Relaxed structures from a DFT study of C on In's site in In2O3 (Ia-3)

They can include metastable forms and reference structures, such as a clean host or a free molecule. Learned potentials proposed many of the starting structures, and made any amorphous part.

A periodic cell (CIn31O48, charge +1), relaxed in r2SCAN:
80
Lattice="0 0 -10.1568 0 10.1568 0 10.1568 0 0" pbc="T T T"
In 2.582 2.939 -10.099
C 0.599 0.629 -9.534
O 3.699 1.373 -9.193
O 6.492 3.717 -9.222
O 1.376 6.559 -9.166
O 8.649 8.679 -9.076
O 9.706 1.167 -8.965
O 1.172 9.752 -8.991
O 6.554 0.991 -8.782
O 0.969 3.702 -8.782
O 8.788 5.937 -8.768
O 6.009 6.505 -8.828
O 3.937 8.747 -8.818
O 3.741 4.145 -8.709
In 5.124 2.549 -7.968
In 10.003 7.531 -7.959
In 7.979 10.043 -7.667
In 2.935 0.061 -7.58
In 2.192 5.123 -7.609
In 7.25 5.066 -7.633
In 5.049 7.612 -7.299
In 0.057 2.584 -7.217
O 1.373 0.971 -6.458
O 8.82 4.099 -6.514
O 3.731 6.054 -6.498
O 6.392 9.173 -6.539
O 4.144 1.45 -6.421
O 6.053 3.661 -6.428
O 0.936 6.489 -6.44
O 9.199 8.714 -6.39
O 8.747 1.343 -6.209
O 6.497 6.413 -6.066
O 3.641 8.822 -6.063
O 1.45 3.742 -6.012
In 10.131 0.001 -5.084
In 7.612 2.862 -5.107
In 5.087 5.086 -5.073
In 10.142 5.075 -5.065
In 2.527 7.25 -5.093
In 7.599 7.947 -5.084
In 5.094 10.142 -5.089
In 2.551 2.193 -5.036
O 1.389 8.787 -4.223
O 6.505 1.331 -4.149
O 3.663 3.73 -4.105
O 8.717 6.411 -4.115
O 9.175 3.622 -3.766
O 3.721 0.935 -3.672
O 6.414 4.094 -3.662
O 1.332 6.012 -3.652
O 4.095 6.495 -3.747
O 6.043 8.717 -3.75
O 8.804 9.189 -3.684
O 0.997 1.375 -3.6
In 5.069 2.525 -2.907
In 10.137 7.616 -2.888
In 7.95 5.074 -2.559
In 2.205 9.999 -2.635
In 2.862 5.048 -2.548
In 7.267 10.136 -2.546
In 10.043 2.49 -2.181
In 5.079 7.597 -2.212
O 8.681 1.08 -1.513
O 1.083 8.656 -1.477
O 5.94 1.389 -1.37
O 1.345 3.944 -1.411
O 6.413 6.041 -1.441
O 9.192 6.475 -1.354
O 3.771 9.196 -1.449
O 4.099 3.641 -1.339
O 8.714 3.767 -0.959
O 3.625 6.388 -0.986
O 6.475 8.802 -0.969
O 1.14 1.209 -0.41
In 7.538 2.194 -0.151
In 2.493 7.973 -0.123
In -0.001 5.073 -0.026
In 5.076 5.088 -0.018
In 7.614 7.268 -0.021
In 5.073 10.132 -0.004

A periodic cell (CIn31O48, charge -1), relaxed in r2SCAN:
80
Lattice="0 0 -10.1568 0 10.1568 0 10.1568 0 0" pbc="T T T"
In 5.112 10.139 -10.152
In 5.045 5.106 -10.146
In 2.502 7.998 -10.119
C 10.1 0.331 -9.885
O 3.71 1.335 -9.167
O 6.469 3.741 -9.214
O 1.431 6.348 -9.201
O 9.707 1.125 -9.104
O 8.578 8.701 -9.01
O 6.596 1.046 -8.8
O 0.926 3.571 -8.823
O 6.041 6.471 -8.798
O 4.204 8.745 -8.81
O 3.711 4.086 -8.733
O 8.825 5.976 -8.734
O 1.466 8.995 -8.534
In 5.091 2.534 -7.963
In 10.132 7.62 -7.979
In 2.18 5.079 -7.637
In 7.279 5.073 -7.622
In 7.871 10.02 -7.597
In 2.909 10.135 -7.609
In 5.068 7.587 -7.266
In 0.072 2.594 -7.2
O 1.347 0.994 -6.542
O 8.819 4.099 -6.488
O 3.728 6.024 -6.501
O 6.365 9.165 -6.457
O 4.127 1.414 -6.417
O 6.056 3.655 -6.433
O 0.933 6.471 -6.436
O 9.165 8.702 -6.357
O 8.717 1.353 -6.281
O 1.46 3.759 -6.025
O 6.503 6.404 -6.034
O 3.667 8.787 -6.033
In 2.53 2.172 -5.067
In 7.621 2.861 -5.089
In 5.069 5.077 -5.067
In 10.155 5.083 -5.06
In 2.51 7.265 -5.099
In 0.002 10.136 -5.127
In 7.605 7.942 -5.041
In 5.038 10.127 -5.043
O 6.496 1.328 -4.157
O 1.411 8.824 -4.198
O 3.636 3.74 -4.116
O 8.725 6.409 -4.097
O 0.911 1.411 -3.821
O 3.694 0.944 -3.664
O 9.184 3.643 -3.748
O 6.418 4.09 -3.659
O 1.341 6.032 -3.681
O 4.105 6.509 -3.731
O 6.045 8.722 -3.721
O 8.82 9.191 -3.656
In 5.021 2.537 -2.923
In 0.005 7.625 -2.879
In 7.281 10.15 -2.552
In 2.87 5.125 -2.515
In 7.955 5.087 -2.539
In 2.151 10.102 -2.5
In 0.031 2.514 -2.201
In 5.056 7.64 -2.167
O 8.658 1.188 -1.57
O 1.194 8.507 -1.487
O 5.91 1.411 -1.39
O 4.122 3.696 -1.357
O 1.333 4.151 -1.423
O 6.404 6.053 -1.425
O 3.8 9.224 -1.41
O 9.157 6.524 -1.346
O 1.556 1.437 -1.132
O 8.732 3.801 -0.951
O 6.546 8.83 -0.978
O 3.658 6.448 -0.931
In 7.463 2.289 -0.227
In 2.564 2.862 -0.029
In 0.011 5.099 -0.019
In 7.619 7.269 0

A periodic cell (CIn31O48, charge +1), relaxed in r2SCAN:
80
Lattice="0 0 -10.1568 0 10.1568 0 10.1568 0 0" pbc="T T T"
In 5.052 0.016 -10.106
In 2.657 7.935 -10.132
O 3.742 1.433 -9.29
O 6.494 3.699 -9.206
O 1.412 6.522 -9.158
O 8.852 8.798 -9.164
O 6.125 6.455 -8.872
O 4.212 8.605 -8.936
O 9.233 1.408 -8.821
O 1 3.694 -8.833
O 8.822 6.008 -8.756
O 6.486 0.948 -8.719
O 3.762 4.192 -8.72
O 1.444 9.315 -8.293
In 5.031 2.488 -7.967
In 10.081 7.515 -7.897
In 7.271 5.034 -7.66
In 2.222 5.099 -7.628
In 7.977 10.144 -7.61
In 5.13 7.603 -7.426
In 10.146 2.584 -7.341
C 1.947 9.737 -7.161
O 1.429 0.672 -6.629
O 8.829 4.11 -6.521
O 3.724 6.228 -6.506
O 2.834 9.064 -6.512
O 6.338 9.168 -6.508
O 6.047 3.674 -6.446
O 0.944 6.422 -6.403
O 9.164 8.728 -6.376
O 4.18 1.5 -6.319
O 8.832 1.345 -6.059
O 1.434 3.615 -6.086
O 6.503 6.433 -6.103
In 5.17 0.151 -5.114
In 2.644 2.185 -5.083
In 7.627 2.913 -5.113
In 0.007 5.022 -5.056
In 5.086 5.121 -5.11
In 2.46 7.265 -5.075
In 7.577 7.925 -5.045
In 10.078 10.142 -4.956
O 6.597 1.377 -4.099
O 3.678 3.786 -4.13
O 8.746 6.407 -4.109
O 1.425 8.808 -4.05
O 1.021 1.419 -3.802
O 4.091 6.582 -3.793
O 6.001 8.789 -3.784
O 9.197 3.625 -3.744
O 6.433 4.143 -3.691
O 3.792 0.968 -3.634
O 1.331 6.028 -3.647
O 8.791 9.137 -3.587
In 5.126 2.574 -2.879
In 0.019 7.601 -2.828
In 2.907 5.088 -2.554
In 2.248 0.012 -2.509
In 7.26 0.011 -2.509
In 7.972 5.066 -2.543
In 0.028 2.546 -2.207
In 5.092 7.641 -2.206
O 6.44 6.068 -1.471
O 8.839 0.976 -1.442
O 4.137 3.682 -1.378
O 1.37 4.109 -1.431
O 3.763 9.185 -1.443
O 6.065 1.425 -1.347
O 9.211 6.498 -1.337
O 1.021 8.731 -1.208
O 1.426 1.342 -0.989
O 8.757 3.736 -0.976
O 3.68 6.399 -1.01
O 6.533 8.825 -0.967
In 0.006 0.04 -0.021
In 7.618 2.193 -0.013
In 2.594 2.889 -0.011
In 0.035 5.088 -0.021
In 5.119 5.063 -0.038
In 7.647 7.282 -0.029

A periodic cell (CIn31O48, charge -1), relaxed in r2SCAN:
80
Lattice="0 0 -10.1568 0 10.1568 0 10.1568 0 0" pbc="T T T"
In 5.044 0 -10.102
In 5.089 5.107 -10.147
In 7.623 7.304 -10.127
In 2.618 7.981 -10.14
O 3.779 1.472 -9.363
O 6.492 3.748 -9.2
O 8.843 8.824 -9.164
O 1.405 6.552 -9.143
O 4.191 8.59 -8.955
O 9.174 1.46 -8.869
O 0.971 3.717 -8.858
O 3.727 4.172 -8.752
O 6.08 6.513 -8.795
O 6.458 0.974 -8.735
O 8.825 6.046 -8.721
O 1.379 9.527 -8.632
In 5.012 2.497 -7.97
In 10.132 7.575 -7.858
In 7.961 0.004 -7.625
In 2.206 5.078 -7.622
In 7.245 5.089 -7.621
In 10.119 2.594 -7.366
In 5.018 7.685 -7.279
C 1.422 9.677 -7.323
O 1.339 0.75 -6.874
O 8.816 4.119 -6.517
O 3.721 6.012 -6.504
O 6.444 9.215 -6.513
O 6.07 3.665 -6.448
O 0.959 6.412 -6.388
O 9.115 8.693 -6.371
O 4.181 1.586 -6.295
O 8.837 1.339 -6.077
O 1.401 3.608 -6.094
O 6.487 6.429 -6.046
O 3.794 8.716 -5.882
In 5.051 0.029 -5.142
In 2.626 2.2 -5.099
In 7.614 2.87 -5.117
In 0.012 5.039 -5.058
In 5.081 5.082 -5.099
In 2.558 7.297 -5.088
In 7.561 7.946 -5.044
In 10.133 10.087 -5.048
O 6.537 1.343 -4.137
O 3.654 3.768 -4.11
O 8.738 6.408 -4.096
O 1.407 8.809 -4.051
O 0.998 1.42 -3.873
O 9.187 3.639 -3.757
O 6.436 4.113 -3.672
O 1.348 6.05 -3.654
O 4.138 6.495 -3.725
O 6.059 8.759 -3.719
O 3.759 0.997 -3.615
O 8.821 9.166 -3.605
In 5.101 2.553 -2.889
In 0.017 7.612 -2.847
In 2.229 0.008 -2.551
In 7.252 0.01 -2.543
In 2.919 5.102 -2.55
In 7.951 5.088 -2.541
In 0.025 2.563 -2.249
In 5.096 7.633 -2.196
O 8.818 1.014 -1.485
O 3.756 9.188 -1.47
O 6.062 1.426 -1.363
O 4.149 3.704 -1.375
O 1.354 4.139 -1.444
O 6.438 6.07 -1.419
O 9.194 6.53 -1.326
O 1 8.748 -1.247
O 1.413 1.376 -1.058
O 8.747 3.763 -0.988
O 3.656 6.419 -0.978
O 6.54 8.839 -0.945
In 10.125 0.072 -0.074
In 7.578 2.228 -0.033
In 2.58 2.9 -0.043
In 0.018 5.126 -0.02

A periodic cell (CIn63O96, charge +1), relaxed in r2SCAN:
160
Lattice="-10.1568 -10.1568 0 -10.1568 0 -10.1568 0 -10.1568 -10.1568" pbc="T T T"
O -11.488 -11.511 -19.312
O -14.262 -13.789 -18.974
O -16.576 -16.153 -18.888
In -13.074 -15.267 -17.784
In -12.342 -10.167 -17.746
In -10.188 -7.576 -17.476
In -15.242 -12.699 -17.416
C -8.214 -10.574 -17.337
O -8.732 -9.486 -16.804
O -14.271 -16.659 -16.588
O -16.591 -14.264 -16.636
O -13.885 -11.127 -16.644
O -16.135 -18.792 -16.453
O -11.12 -11.584 -16.529
O -18.907 -16.707 -16.224
O -13.815 -13.901 -16.206
O -11.487 -8.804 -16.199
In -15.154 -20.167 -15.257
In -12.701 -17.414 -15.251
In -10.174 -15.273 -15.212
In -15.241 -15.245 -15.235
In -17.774 -13.036 -15.207
In -12.724 -12.377 -15.202
In -15.238 -10.15 -15.22
In -7.538 -7.981 -15.232
In -10.148 -5.096 -15.213
In -10.227 -10.17 -15.122
O -11.583 -13.904 -14.251
O -13.784 -8.811 -14.282
O -13.754 -18.939 -14.216
O -16.663 -16.572 -14.232
O -8.727 -11.501 -14.243
O -9.151 -8.738 -13.953
O -11.135 -16.676 -13.884
O -16.2 -13.81 -13.888
O -14.272 -11.57 -13.888
O -11.116 -6.518 -13.891
O -13.899 -16.199 -13.808
O -18.978 -14.271 -13.794
O -8.835 -14.279 -13.798
O -11.517 -11.157 -13.755
O -6.385 -9.218 -13.78
In -15.22 -17.76 -13.009
In -10.16 -12.716 -13.002
In -17.424 -15.238 -12.687
In -12.357 -15.247 -12.685
In -7.936 -10.158 -12.672
In -2.883 -10.154 -12.676
In -13.057 -10.15 -12.663
In -12.354 -5.077 -12.687
In -5.088 -12.672 -12.355
In -10.143 -7.618 -12.353
In -10.152 -17.767 -12.341
In -15.227 -12.697 -12.344
O -11.504 -19.341 -11.568
O -8.801 -16.21 -11.579
O -13.887 -14.269 -11.588
O -16.573 -11.14 -11.615
O -11.475 -9.183 -11.588
O -8.812 -6.043 -11.569
O -11.121 -13.825 -11.483
O -9.178 -11.577 -11.487
O -6.408 -11.118 -11.55
O -14.247 -8.724 -11.507
O -4.114 -8.736 -11.474
O -6.046 -6.523 -11.47
O -11.121 -3.642 -11.481
O -19.318 -11.586 -11.347
O -11.576 -16.581 -11.112
O -16.654 -13.936 -11.129
O -6.503 -13.874 -11.142
O -13.807 -11.496 -11.119
O -3.635 -11.488 -11.113
O -8.719 -8.807 -11.141
O -11.576 -6.413 -11.128
In -10.168 -20.279 -10.159
In -7.578 -17.43 -10.165
In -15.215 -15.255 -10.166
In -10.139 -15.233 -10.154
In -5.076 -15.226 -10.158
In -12.682 -13.033 -10.165
In -2.547 -7.963 -10.155
In -10.152 -5.072 -10.159
In -12.696 -2.878 -10.154
In -17.687 -12.377 -10.134
In -7.612 -12.353 -10.134
In -10.153 -10.153 -10.149
In -5.076 -10.153 -10.129
In -15.266 -10.148 -10.115
In -12.699 -7.958 -10.15
In -7.615 -7.267 -10.137
O -16.556 -8.721 -9.31
O -8.727 -13.886 -9.17
O -11.574 -11.502 -9.171
O -6.501 -8.802 -9.166
O -13.826 -6.423 -9.198
O -3.653 -6.446 -9.176
O -8.763 -3.644 -9.149
O -16.105 -11.728 -8.957
O -9.183 -16.657 -8.822
O -14.206 -13.872 -8.842
O -6.047 -11.572 -8.793
O -0.961 -8.752 -8.802
O -11.102 -8.725 -8.815
O -9.175 -6.464 -8.806
O -11.475 -14.273 -8.722
O -8.82 -11.124 -8.712
O -13.857 -9.199 -8.717
O -3.716 -9.199 -8.708
O -6.409 -6.013 -8.694
O -11.526 -4.14 -8.739
O -8.722 -0.836 -8.309
In -15.293 -7.669 -7.966
In -10.161 -12.703 -7.939
In -5.076 -7.617 -7.941
In -10.243 -2.629 -7.9
In -7.955 -15.242 -7.614
In -12.358 -10.16 -7.613
In -7.282 -10.153 -7.598
In -7.953 -5.05 -7.61
In -2.865 -5.086 -7.623
In -5.047 -2.542 -7.411
In -10.149 -7.619 -7.273
O -14.015 -11.143 -6.501
O -8.824 -9.19 -6.475
O -11.494 -6.054 -6.511
O -1.342 -6.046 -6.492
O -6.439 -3.924 -6.503
O -7.338 -1.094 -6.534
O -9.191 -13.847 -6.398
O -11.175 -11.589 -6.398
O -6.047 -8.732 -6.407
O -4.114 -6.478 -6.413
O -9.231 -3.7 -6.398
O -3.667 -3.716 -6.078
O -6.513 -11.494 -6.025
O -11.596 -8.829 -6.041
O -8.715 -6.413 -6.048
In -12.725 -12.367 -5.053
In -10.172 -10.156 -5.052
In -7.611 -7.95 -5.064
In -2.538 -7.263 -5.075
In -5.079 -5.026 -5.085
In -7.709 -2.891 -5.079
O -6.49 -6.374 -4.138
O -1.427 -3.742 -4.095
O -8.745 -11.5 -4.043
O -6.082 -3.572 -3.78
O -4.155 -1.375 -3.765
O -9.183 -8.733 -3.72
O -3.733 -6.019 -3.668
O -11.508 -11.143 -3.623
O -6.411 -9.153 -3.64
In -5.058 -7.594 -2.881
In -10.147 -12.691 -2.838
In -7.942 -10.14 -2.509
In -7.268 -5.064 -2.543
O -6.029 -6.453 -1.379
O -3.739 -4.083 -1.438
O -8.751 -8.822 -0.95

A periodic cell (CIn31O48, charge +1), relaxed in HSE06:
80
Lattice="0 0 -10.1568 0 10.1568 0 10.1568 0 0" pbc="T T T"
In 5.063 0.007 -10.111
In 2.65 7.927 -10.144
O 3.819 1.484 -9.343
O 6.5 3.709 -9.206
O 1.406 6.522 -9.156
O 8.852 8.797 -9.164
O 4.23 8.575 -8.974
O 6.129 6.454 -8.861
O 9.238 1.41 -8.824
O 0.998 3.7 -8.832
O 8.822 6.011 -8.753
O 6.501 0.943 -8.724
O 3.753 4.198 -8.721
O 1.435 9.305 -8.271
In 5.044 2.494 -7.969
In 10.076 7.512 -7.902
In 7.269 5.038 -7.655
In 2.216 5.1 -7.634
In 7.985 10.142 -7.613
In 5.119 7.604 -7.42
In 10.138 2.589 -7.339
C 1.937 9.718 -7.148
O 1.425 0.645 -6.619
O 8.825 4.102 -6.516
O 3.714 6.235 -6.503
O 2.805 9.047 -6.503
O 6.316 9.171 -6.511
O 6.061 3.691 -6.448
O 0.935 6.402 -6.403
O 9.141 8.719 -6.378
O 4.216 1.545 -6.29
O 8.831 1.34 -6.064
O 1.426 3.596 -6.091
O 6.491 6.436 -6.099
In 5.192 0.167 -5.106
In 2.646 2.19 -5.078
In 7.627 2.915 -5.11
In 10.154 5.021 -5.054
In 5.085 5.121 -5.105
In 2.449 7.246 -5.067
In 7.569 7.925 -5.048
In 10.077 10.139 -4.958
O 6.603 1.383 -4.095
O 3.678 3.791 -4.123
O 8.735 6.406 -4.1
O 1.415 8.789 -4.035
O 1.021 1.406 -3.801
O 4.087 6.579 -3.791
O 6.016 8.795 -3.781
O 9.198 3.631 -3.743
O 6.433 4.136 -3.688
O 3.794 0.982 -3.633
O 1.324 6.022 -3.649
O 8.797 9.141 -3.595
In 5.126 2.577 -2.868
In 0.013 7.601 -2.829
In 2.909 5.088 -2.553
In 2.25 0.012 -2.513
In 7.269 0.009 -2.507
In 7.967 5.068 -2.54
In 0.031 2.547 -2.207
In 5.09 7.643 -2.212
O 6.439 6.072 -1.464
O 3.761 9.18 -1.451
O 8.841 0.984 -1.439
O 6.083 1.422 -1.356
O 4.14 3.694 -1.378
O 1.373 4.107 -1.427
O 9.209 6.499 -1.334
O 1.019 8.739 -1.2
O 1.428 1.344 -0.994
O 8.758 3.737 -0.984
O 3.679 6.4 -1.019
O 6.543 8.819 -0.981
In 10.151 0.042 -0.033
In 7.614 2.198 -0.014
In 2.594 2.895 -0.015
In 0.029 5.082 -0.02
In 5.114 5.069 -0.032
In 7.641 7.279 -0.028

A periodic cell (CIn31O48, net moment 1 μB), relaxed in HSE06:
80
Lattice="0 0 -10.1568 0 10.1568 0 10.1568 0 0" pbc="T T T"
In 5.059 0.004 -10.109
In 2.642 7.924 -10.141
O 3.809 1.477 -9.339
O 6.493 3.705 -9.205
O 1.403 6.519 -9.15
O 8.844 8.793 -9.161
O 4.225 8.575 -8.972
O 6.125 6.451 -8.86
O 9.226 1.41 -8.825
O 0.994 3.694 -8.833
O 8.818 6.002 -8.753
O 6.489 0.942 -8.72
O 3.749 4.192 -8.716
O 1.419 9.325 -8.308
In 5.037 2.489 -7.963
In 10.068 7.507 -7.899
In 7.264 5.033 -7.652
In 2.216 5.097 -7.629
In 7.978 10.139 -7.611
In 5.119 7.604 -7.418
In 10.135 2.583 -7.339
C 1.912 9.733 -7.179
O 1.408 0.661 -6.653
O 8.822 4.098 -6.516
O 3.712 6.238 -6.5
O 2.764 9.052 -6.532
O 6.316 9.167 -6.509
O 6.055 3.684 -6.445
O 0.932 6.402 -6.4
O 9.145 8.716 -6.375
O 4.205 1.538 -6.289
O 8.825 1.338 -6.061
O 1.425 3.599 -6.091
O 6.494 6.429 -6.098
In 5.181 0.155 -5.101
In 2.641 2.194 -5.075
In 7.621 2.907 -5.109
In 10.152 5.018 -5.052
In 5.083 5.118 -5.103
In 2.449 7.254 -5.068
In 7.57 7.919 -5.046
In 10.074 10.14 -4.957
O 6.597 1.374 -4.092
O 3.674 3.791 -4.119
O 8.733 6.4 -4.097
O 1.416 8.795 -4.037
O 1.021 1.409 -3.805
O 4.085 6.574 -3.788
O 6.016 8.784 -3.777
O 9.193 3.626 -3.742
O 6.429 4.13 -3.684
O 3.788 0.979 -3.628
O 1.322 6.024 -3.647
O 8.799 9.138 -3.588
In 5.121 2.571 -2.868
In 0.012 7.599 -2.825
In 2.903 5.087 -2.553
In 2.247 0.008 -2.511
In 7.267 0.003 -2.505
In 7.962 5.066 -2.54
In 0.027 2.542 -2.208
In 5.088 7.638 -2.211
O 6.433 6.065 -1.46
O 8.839 0.979 -1.439
O 6.079 1.419 -1.353
O 4.134 3.689 -1.374
O 1.367 4.105 -1.427
O 3.76 9.176 -1.449
O 9.204 6.496 -1.329
O 1.017 8.734 -1.2
O 1.425 1.343 -0.993
O 8.752 3.734 -0.983
O 3.674 6.396 -1.014
O 6.538 8.818 -0.976
In 10.149 0.036 -0.028
In 7.61 2.194 -0.012
In 2.588 2.892 -0.013
In 0.027 5.079 -0.02
In 5.106 5.066 -0.027
In 7.637 7.279 -0.025

A periodic cell (CIn31O48, charge -1), relaxed in HSE06:
80
Lattice="0 0 -10.1568 0 10.1568 0 10.1568 0 0" pbc="T T T"
In 0.024 5.147 -10.147
In 5.093 5.116 -10.126
In 7.64 7.315 -10.101
In 2.617 8.011 -10.142
In 5.061 10.154 -10.091
O 3.868 1.536 -9.413
O 6.504 3.756 -9.181
O 8.859 8.85 -9.155
O 1.429 6.561 -9.137
O 4.236 8.566 -8.97
O 9.187 1.458 -8.873
O 1.632 9.821 -8.936
O 0.976 3.717 -8.842
O 6.105 6.505 -8.775
O 6.478 0.976 -8.723
O 3.723 4.176 -8.747
O 8.853 6.086 -8.682
In 5.024 2.507 -7.961
In 0.027 7.61 -7.792
C 1.254 9.566 -7.727
In 2.208 5.077 -7.62
In 7.26 5.1 -7.608
In 7.963 10.145 -7.613
In 10.096 2.593 -7.363
In 5.012 7.681 -7.268
O 1.13 0.389 -6.913
O 8.813 4.114 -6.501
O 3.723 5.997 -6.482
O 6.417 9.215 -6.505
O 6.075 3.67 -6.438
O 0.978 6.366 -6.356
O 4.138 1.577 -6.308
O 9.063 8.683 -6.314
O 8.816 1.35 -6.08
O 1.389 3.554 -6.103
O 6.479 6.427 -6.029
O 3.77 8.689 -5.877
In 5.025 0.023 -5.149
In 2.649 2.233 -5.055
In 7.603 2.874 -5.102
In 5.091 5.082 -5.082
In 0.003 5.032 -5.044
In 2.577 7.256 -5.047
In 7.534 7.943 -5.022
In 10.084 10.089 -5.025
O 6.516 1.345 -4.137
O 3.668 3.78 -4.084
O 8.733 6.402 -4.072
O 1.391 8.794 -4.078
O 1.001 1.413 -3.902
O 9.188 3.639 -3.746
O 6.445 4.109 -3.656
O 4.145 6.487 -3.699
O 6.042 8.766 -3.708
O 3.76 1.004 -3.61
O 1.35 6.034 -3.635
O 8.802 9.163 -3.579
In 5.107 2.553 -2.866
In 0.008 7.602 -2.855
In 2.225 10.152 -2.57
In 7.237 0.018 -2.541
In 2.926 5.111 -2.516
In 7.952 5.091 -2.513
In 0.029 2.583 -2.24
In 5.099 7.639 -2.168
O 8.811 1.042 -1.496
O 3.752 9.198 -1.467
O 6.083 1.428 -1.357
O 4.153 3.722 -1.367
O 1.359 4.149 -1.413
O 6.445 6.082 -1.393
O 9.194 6.531 -1.307
O 0.989 8.751 -1.301
O 1.415 1.395 -1.108
O 8.758 3.773 -0.974
O 3.666 6.435 -0.965
O 6.549 8.842 -0.942
In 10.102 0.072 -0.133
In 7.585 2.236 -0.015
In 2.581 2.898 -0.041

A periodic cell (CIn31O48, charge +1), relaxed in DD-RSH-CAM:
80
Lattice="0 0 -10.1568 0 10.1568 0 10.1568 0 0" pbc="T T T"
In 2.652 7.919 -10.153
In 5.073 0.006 -10.118
O 3.867 1.521 -9.386
O 6.499 3.707 -9.205
O 1.402 6.526 -9.156
O 8.853 8.795 -9.162
O 4.24 8.566 -8.989
O 6.136 6.447 -8.861
O 9.24 1.408 -8.821
O 0.992 3.711 -8.827
O 8.819 6.014 -8.759
O 6.512 0.941 -8.731
O 3.743 4.202 -8.732
O 1.421 9.279 -8.232
In 5.053 2.503 -7.973
In 10.073 7.511 -7.903
In 7.266 5.043 -7.655
In 2.215 5.103 -7.642
In 7.99 10.143 -7.614
In 5.121 7.597 -7.429
In 10.125 2.596 -7.34
C 1.915 9.684 -7.119
O 1.416 0.599 -6.592
O 6.07 3.705 -6.452
O 8.819 4.103 -6.509
O 3.709 6.237 -6.496
O 2.775 9.017 -6.487
O 6.304 9.172 -6.505
O 0.929 6.384 -6.41
O 9.124 8.716 -6.381
O 4.228 1.565 -6.286
O 8.834 1.344 -6.066
O 1.419 3.578 -6.095
O 6.482 6.446 -6.098
In 5.207 0.188 -5.1
In 2.652 2.196 -5.073
In 7.629 2.922 -5.106
In 10.149 5.02 -5.053
In 5.09 5.12 -5.104
In 2.434 7.229 -5.063
In 7.566 7.927 -5.048
In 10.076 10.136 -4.958
O 6.604 1.394 -4.093
O 3.686 3.793 -4.121
O 8.738 6.412 -4.095
O 1.402 8.776 -4.021
O 1.026 1.394 -3.793
O 4.084 6.571 -3.79
O 6.023 8.805 -3.778
O 9.2 3.638 -3.738
O 6.44 4.136 -3.69
O 1.326 6.015 -3.655
O 3.79 0.988 -3.639
O 8.796 9.145 -3.6
In 5.128 2.579 -2.869
In 0.009 7.599 -2.829
In 2.914 5.09 -2.554
In 2.248 0.013 -2.51
In 7.271 0.009 -2.509
In 7.968 5.073 -2.542
In 0.033 2.549 -2.205
In 5.093 7.644 -2.216
O 6.445 6.072 -1.454
O 3.759 9.177 -1.452
O 8.839 0.988 -1.436
O 6.096 1.42 -1.368
O 4.144 3.707 -1.388
O 1.38 4.106 -1.422
O 9.209 6.495 -1.337
O 1.022 8.751 -1.194
O 1.422 1.352 -0.992
O 8.764 3.735 -0.987
O 3.689 6.406 -1.027
O 6.539 8.816 -0.99
In 10.137 0.045 -0.04
In 7.612 2.196 -0.017
In 2.596 2.907 -0.022
In 0.029 5.084 -0.023
In 5.111 5.071 -0.031
In 7.641 7.279 -0.032

A periodic cell (CIn31O48, charge -1), relaxed in DD-RSH-CAM:
80
Lattice="0 0 -10.1568 0 10.1568 0 10.1568 0 0" pbc="T T T"
In 0.025 5.145 -10.152
In 5.093 5.115 -10.127
In 7.635 7.312 -10.106
In 2.62 8.008 -10.146
In 5.061 10.153 -10.093
O 3.893 1.557 -9.438
O 6.496 3.75 -9.18
O 8.846 8.849 -9.158
O 1.422 6.567 -9.141
O 4.229 8.571 -8.963
O 9.182 1.46 -8.871
O 1.601 9.806 -8.927
O 0.97 3.731 -8.836
O 3.715 4.178 -8.757
O 6.104 6.497 -8.774
O 6.481 0.976 -8.73
O 8.843 6.081 -8.693
In 5.027 2.509 -7.964
In 0 7.59 -7.795
C 1.215 9.559 -7.738
In 2.208 5.079 -7.623
In 7.252 5.099 -7.607
In 7.961 10.148 -7.614
In 10.085 2.603 -7.365
In 5.019 7.683 -7.264
O 1.107 0.364 -6.921
O 8.808 4.116 -6.494
O 3.714 5.993 -6.472
O 6.422 9.221 -6.5
O 6.081 3.682 -6.44
O 0.973 6.356 -6.363
O 4.152 1.587 -6.3
O 9.056 8.684 -6.316
O 8.818 1.355 -6.083
O 1.386 3.542 -6.105
O 6.472 6.436 -6.03
O 3.819 8.656 -5.831
In 5.035 0.028 -5.142
In 7.605 2.877 -5.1
In 5.093 5.085 -5.081
In 2.657 2.241 -5.048
In 0.003 5.035 -5.044
In 2.578 7.248 -5.041
In 7.537 7.947 -5.024
In 10.085 10.084 -5.03
O 6.516 1.353 -4.13
O 3.682 3.778 -4.08
O 8.74 6.408 -4.066
O 1.387 8.786 -4.077
O 1.008 1.4 -3.903
O 9.195 3.646 -3.743
O 6.455 4.109 -3.662
O 4.147 6.475 -3.69
O 6.058 8.768 -3.7
O 3.759 1.011 -3.611
O 1.357 6.034 -3.641
O 8.803 9.166 -3.585
In 5.113 2.555 -2.865
In 0.009 7.605 -2.856
In 2.224 10.154 -2.572
In 7.241 0.018 -2.539
In 2.931 5.111 -2.515
In 7.957 5.093 -2.514
In 0.027 2.582 -2.236
In 5.1 7.641 -2.171
O 8.81 1.041 -1.487
O 3.745 9.193 -1.462
O 6.094 1.426 -1.364
O 4.155 3.733 -1.374
O 1.367 4.148 -1.408
O 6.452 6.083 -1.388
O 9.196 6.526 -1.312
O 0.989 8.762 -1.306
O 1.409 1.401 -1.11
O 8.762 3.769 -0.981
O 3.677 6.441 -0.968
O 6.537 8.836 -0.945
In 10.1 0.074 -0.132
In 7.585 2.233 -0.014
In 2.583 2.905 -0.046
